Relaxed structures: H2CuSe2O6

In H2CuSe2O6, one Cu atom in 4 was replaced by Al or Bi. All runs used one cell of 44 atoms, in which the atoms and the lattice relaxed.

Al substituting for Cu in H2CuSe2O6 (P21/c), 1 in 4, spin-polarized, not the ground state, relaxed in r2SCAN:
{"group": "P-1", "cell": {"a": 8.148, "b": 8.969, "c": 9.309, "alpha": 114.84, "beta": 112.36, "gamma": 96.98}, "sites": [["Al", "1a", 0, 0, 0], ["Cu", "1e", 0.5, 0.5, 0], ["Cu", "2i", 0.2498, 0.7462, 0.5038], ["H", "2i", 0.0718, 0.2372, 0.3951], ["H", "2i", 0.075, 0.4163, 0.9038], ["H", "2i", 0.3674, 0.055, 0.0856], ["H", "2i", 0.4198, 0.2528, 0.5898], ["O", "2i", 0.0061, 0.7745, 0.9407], ["O", "2i", 0.0314, 0.3213, 0.4726], ["O", "2i", 0.1078, 0.5666, 0.2352], ["O", "2i", 0.1221, 0.0737, 0.2464], ["O", "2i", 0.1742, 0.9255, 0.4427], ["O", "2i", 0.1924, 0.4015, 0.9772], ["O", "2i", 0.2502, 0.0609, 0.005], ["O", "2i", 0.3267, 0.5668, 0.5562], ["O", "2i", 0.3747, 0.3973, 0.7311], ["O", "2i", 0.3933, 0.9286, 0.7712], ["O", "2i", 0.4614, 0.1671, 0.5109], ["O", "2i", 0.498, 0.2631, 0.9713], ["Se", "2i", 0.1901, 0.401, 0.1675], ["Se", "2i", 0.2339, 0.5057, 0.6633], ["Se", "2i", 0.2685, 0.9747, 0.3313], ["Se", "2i", 0.3043, 0.0899, 0.8308]]}

Al substituting for Cu in H2CuSe2O6 (P21/c), 1 in 4, spin-polarized, not the ground state, relaxed in PBEsol:
{"group": "P-1", "cell": {"a": 8.034, "b": 8.967, "c": 9.252, "alpha": 115.49, "beta": 112.65, "gamma": 95.98}, "sites": [["Al", "1a", 0, 0, 0], ["Cu", "1e", 0.5, 0.5, 0], ["Cu", "2i", 0.2507, 0.7473, 0.5051], ["H", "2i", 0.0679, 0.4124, 0.8962], ["H", "2i", 0.072, 0.2331, 0.3886], ["H", "2i", 0.3802, 0.0609, 0.0952], ["H", "2i", 0.4212, 0.2585, 0.5998], ["O", "2i", 0.0151, 0.7761, 0.9432], ["O", "2i", 0.0299, 0.3232, 0.4674], ["O", "2i", 0.1022, 0.568, 0.2348], ["O", "2i", 0.1186, 0.077, 0.2508], ["O", "2i", 0.172, 0.9278, 0.4495], ["O", "2i", 0.189, 0.3945, 0.9733], ["O", "2i", 0.2569, 0.0682, 0.0132], ["O", "2i", 0.3307, 0.5672, 0.5537], ["O", "2i", 0.3782, 0.3966, 0.7304], ["O", "2i", 0.401, 0.9291, 0.7743], ["O", "2i", 0.4642, 0.1663, 0.5177], ["O", "2i", 0.4945, 0.7335, 0.0259], ["Se", "2i", 0.1862, 0.3976, 0.1661], ["Se", "2i", 0.2335, 0.5077, 0.661], ["Se", "2i", 0.269, 0.9745, 0.3361], ["Se", "2i", 0.3074, 0.0932, 0.8348]]}

Bi substituting for Cu in H2CuSe2O6 (P21/c), 1 in 4, spin-polarized, not the ground state, relaxed in r2SCAN:
{"group": "P-1", "cell": {"a": 8.452, "b": 9.176, "c": 9.688, "alpha": 115.53, "beta": 113.4, "gamma": 95.07}, "sites": [["Bi", "1a", 0, 0, 0], ["Cu", "1e", 0.5, 0.5, 0], ["Cu", "2i", 0.265, 0.765, 0.5159], ["H", "2i", 0.1751, 0.5113, 0.097], ["H", "2i", 0.1773, 0.3397, 0.6032], ["H", "2i", 0.3128, 0.9814, 0.9032], ["H", "2i", 0.3544, 0.1883, 0.431], ["O", "2i", 0.0629, 0.3499, 0.5247], ["O", "2i", 0.0712, 0.7985, 0.0752], ["O", "2i", 0.1192, 0.6423, 0.2495], ["O", "2i", 0.1729, 0.2123, 0.2925], ["O", "2i", 0.2132, 0.4365, 0.0133], ["O", "2i", 0.2434, 0.9887, 0.5509], ["O", "2i", 0.2723, 0.0677, 0.9775], ["O", "2i", 0.2845, 0.5417, 0.4903], ["O", "2i", 0.3604, 0.3237, 0.7402], ["O", "2i", 0.3853, 0.8523, 0.7775], ["O", "2i", 0.4473, 0.6908, 0.9519], ["O", "2i", 0.4622, 0.1665, 0.5006], ["Se", "2i", 0.0236, 0.2599, 0.8248], ["Se", "2i", 0.093, 0.3788, 0.3661], ["Se", "2i", 0.4352, 0.1537, 0.6709], ["Se", "2i", 0.4795, 0.2581, 0.1614]]}

Bi substituting for Cu in H2CuSe2O6 (P21/c), 1 in 4, spin-polarized, not the ground state, relaxed in PBEsol:
{"group": "P-1", "cell": {"a": 8.374, "b": 9.159, "c": 9.623, "alpha": 116.15, "beta": 114.07, "gamma": 93.61}, "sites": [["Bi", "1a", 0, 0, 0], ["Cu", "1e", 0.5, 0.5, 0], ["Cu", "2i", 0.2665, 0.7661, 0.5166], ["H", "2i", 0.1726, 0.5123, 0.1086], ["H", "2i", 0.185, 0.3437, 0.6102], ["H", "2i", 0.3131, 0.9771, 0.8957], ["H", "2i", 0.3489, 0.1871, 0.4253], ["O", "2i", 0.0671, 0.3583, 0.5278], ["O", "2i", 0.0807, 0.8015, 0.08], ["O", "2i", 0.118, 0.6369, 0.2483], ["O", "2i", 0.1817, 0.2162, 0.2942], ["O", "2i", 0.2138, 0.4327, 0.023], ["O", "2i", 0.2347, 0.9853, 0.5445], ["O", "2i", 0.2682, 0.067, 0.9714], ["O", "2i", 0.2958, 0.5478, 0.4983], ["O", "2i", 0.3522, 0.3235, 0.739], ["O", "2i", 0.3853, 0.8573, 0.78], ["O", "2i", 0.4485, 0.6921, 0.9547], ["O", "2i", 0.4594, 0.162, 0.4983], ["Se", "2i", 0.0247, 0.2589, 0.8274], ["Se", "2i", 0.0993, 0.387, 0.3697], ["Se", "2i", 0.43, 0.1491, 0.6681], ["Se", "2i", 0.4755, 0.2574, 0.1588]]}
